YMnPb (P63/mmc)

YMnPb was modelled from Sc2Sn (P63/mmc) by replacing Sn by Pb, then replacing 50% of the Sc by Mn in an ordered pattern, then replacing Sc by Y.

Structure relaxed by r2SCAN in our DFT code. Relaxed separately: the hybrid HSE06 (our DFT code).

Computing times, on virtual CPUs of a shared AMD EPYC server
Method | k-points | One run
r2SCAN (our DFT code) | 9×9×6 | 75 s on 1 CPU
r2SCAN+rVV10 (our DFT code) | 9×9×6 | 58 s on 1 CPU
MS-PBEl (VASP) | 9×9×6 | not given
HSE06 (our DFT code) | 7×7×5 | 42 s on 8 CPUs
HISS (our DFT code) | 7×7×5 | 43 s on 8 CPUs
PBEsol+DMFT (w2dynamics) | 10×10×6 | not given
One run is the wall time to compute the 6-atom cell from scratch, at fixed geometry with those k-points, plus any analysis of its bands, orbitals and charges, which differs between methods. DMFT's k-points and times are for primitive cells, which can have fewer atoms, and one run covers its bands and all the iterations of its loop.

A machine-learned potential finds that this structure, once disturbed, distorts and gains at least 29 meV per atom. r2SCAN tends to overstate a metal's moments. The formation energy's elemental references include antiferromagnetic fcc Mn. HSE06 tends to make a metal's bands too wide and its moments too large, so a GGA is often nearer to measurement. Bulk YMnPb was computed with parallel spins. At its relaxed geometry under PBEsol, the lower of two antiparallel starts ends within 15 meV per magnetic atom, so the true order is left open. That test may not hold for r2SCAN, which finds much larger moments.

The crystal is hexagonal (P63/mmc). Its primitive cell in JSON:
{"lattice_angstrom": [[4.8519, 0.0, 0.0], [-2.4259, 4.2018, 0.0], [0.0, 0.0, 7.0195]], "species": ["Y", "Y", "Mn", "Mn", "Pb", "Pb"], "fractional": [[0.0, 0.0, 0.0], [0.0, 0.0, 0.5], [0.3333, 0.6667, 0.25], [0.6667, 0.3333, 0.75], [0.3333, 0.6667, 0.75], [0.6667, 0.3333, 0.25]]}

Formation energy (eV/atom): r2SCAN gives −0.336, HSE06 gives −0.364
Spin moment per atom (μB): r2SCAN gives 1.30, HSE06 gives 1.54
Volume per atom (Å³): r2SCAN gives 23.85, HSE06 gives 24.60
Bulk modulus (GPa): HSE06 gives 59

It has no band gap in r2SCAN, and the states at the Fermi level are mainly Y d and Mn d. It has none in HSE06 or HISS either. PBEsol in our DFT code disagrees on the formation energy, giving −0.097 eV/atom. The machine-learned potential MACE-MPA-0 disagrees on the formation energy, giving −0.151 eV/atom. Dynamical mean-field theory (PBEsol+DMFT in w2dynamics; U = 6 eV and J = 0.76 eV on Mn d) describes the paramagnet at 600 K. Such results depend on U and J. The paramagnet is a bad metal, in which d electrons of Mn scatter too strongly to form quasiparticles, so it has no mass enhancement. It has unscreened d moments of up to 3.7 μB.

At 0 K, r2SCAN finds it unstable, with imaginary vibration at the zone centre (down to 74i cm⁻¹), though PBEsol in our DFT code finds no imaginary vibration at the zone centre.